Relaxed structures: GeSi5

Films of GeSi5 with (100) faces were cut to different thicknesses. Hydrogen caps every broken bond. Indices refer to the conventional cell of the ordered crystal (Imm2). On the cubic axes of the simpler crystal in which Si and Ge aren't told apart, (100) is of the type {110}. The in-plane lattice was held at the bulk's, and all atoms relaxed.

The (100) surface of GeSi5 (Imm2), 3.9 Å film, hydrogen-capped, relaxed in r2SCAN (VASP):
24
Lattice="11.6081 0 0 0 5.4712 0 0 0 17.4616" pbc="T T F"
H 0 3.237 6.513
H 5.804 0.83 6.576
H 1.963 0.864 6.564
H 9.646 0.864 6.564
H 3.856 3.236 6.585
H 7.752 3.236 6.585
Si 1.961 0 7.779
Si 9.647 0 7.779
Ge 0 4.118 7.772
Si 3.867 4.114 7.791
Si 7.741 4.114 7.791
Si 5.804 5.427 7.784
Si 1.937 1.378 9.671
Ge 5.804 1.382 9.69
Si 9.671 1.378 9.671
Si 0 2.691 9.678
Si 3.843 2.735 9.683
Si 7.765 2.735 9.683
H 1.948 0.5 10.877
H 5.804 0.502 10.949
H 9.66 0.5 10.877
H 0 3.566 10.886
H 3.841 3.599 10.898
H 7.767 3.599 10.898

The (100) surface of GeSi5 (Imm2), 5.8 Å film, hydrogen-capped, relaxed in r2SCAN (VASP):
30
Lattice="11.6081 0 0 0 5.4712 0 0 0 19.3997" pbc="T T F"
H 0 3.244 6.517
H 5.804 0.822 6.553
H 1.957 0.869 6.58
H 9.651 0.869 6.58
H 3.843 3.235 6.582
H 7.765 3.235 6.582
Si 1.962 0.003 7.794
Si 9.646 0.003 7.794
Ge 0 4.118 7.782
Si 3.866 4.111 7.79
Si 7.742 4.111 7.79
Si 5.804 5.427 7.768
Si 1.941 1.37 9.7
Ge 5.804 1.361 9.7
Si 9.667 1.37 9.7
Si 0 2.695 9.7
Si 3.848 2.749 9.7
Si 7.76 2.749 9.7
Si 1.962 0.003 11.606
Si 9.646 0.003 11.606
Ge 0 4.118 11.617
Si 3.866 4.111 11.61
Si 7.742 4.111 11.61
Si 5.804 5.427 11.632
H 5.804 0.822 12.846
H 1.957 0.869 12.82
H 9.651 0.869 12.82
H 3.843 3.235 12.818
H 7.765 3.235 12.818
H 0 3.244 12.883

The (100) surface of GeSi5 (Imm2), 7.8 Å film, hydrogen-capped, relaxed in r2SCAN (VASP):
36
Lattice="11.6081 0 0 0 5.4712 0 0 0 21.3378" pbc="T T F"
H 5.804 0.812 6.549
H 0 3.254 6.506
H 1.965 0.872 6.582
H 9.643 0.872 6.582
H 3.842 3.231 6.591
H 7.766 3.231 6.591
Si 1.964 0.004 7.796
Si 9.644 0.004 7.796
Ge 0 4.123 7.776
Si 3.866 4.11 7.797
Si 7.742 4.11 7.797
Si 5.804 5.424 7.769
Si 1.939 1.37 9.705
Ge 5.804 1.362 9.701
Si 9.669 1.37 9.705
Si 0 2.699 9.693
Si 3.846 2.75 9.711
Si 7.762 2.75 9.711
Si 1.958 0.015 11.627
Si 9.65 0.015 11.627
Ge 0 4.098 11.637
Si 3.865 4.105 11.633
Si 7.743 4.105 11.633
Si 5.804 5.434 11.645
Si 1.938 1.375 13.541
Si 9.67 1.375 13.541
Si 3.84 2.74 13.542
Si 7.768 2.74 13.542
Ge 5.804 1.387 13.562
Si 0 2.689 13.569
H 1.962 0.496 14.747
H 9.646 0.496 14.747
H 5.804 0.519 14.832
H 0 3.547 14.789
H 3.839 3.607 14.755
H 7.769 3.607 14.755
